Relaxed structures: Se

One point defect at a time was put into pure Se: Se vacancy; Se interstitial. The perfect cell has 27 atoms. Its lattice was held, and the atoms relaxed.

A neutral Se interstitial in Se (P3121), 27-atom cell, relaxed in PBEsol (VASP):
28
Lattice="3.4897 5.1296 -6.0443 3.4896 5.131 6.0435 6.9786 -5.131 0.0004" pbc="T T T"
Se 7.981 1.709 -4.456
Se 6.197 3.37 -4.36
Se 3.511 4.844 -4.366
Se 7.031 -0.014 -2.999
Se 7.115 5.087 -2.928
Se 4.53 1.674 -2.561
Se 9.658 3.363 -2.447
Se 11.397 1.637 -2.296
Se 2.685 3.291 -2.166
Se 3.218 0.047 -1.36
Se 6.722 -3.269 -1.154
Se 10.497 5.13 -1.001
Se 3.59 5.063 -0.76
Se 7.983 1.693 -0.464
Se 6.229 3.378 -0.486
Se 7.988 6.867 -0.441
Se 5.637 -1.251 -0.338
Se 6.329 8.634 -0.246
Se 1.324 1.356 0.458
Se 7.11 5.125 1.017
Se 7.088 -0.004 1.069
Se 11.576 1.758 1.409
Se 4.483 1.607 1.511
Se 9.756 3.421 1.487
Se 2.756 3.372 1.643
Se 3.764 5.159 2.913
Se 6.06 3.352 3.262
Se 7.792 1.659 3.421
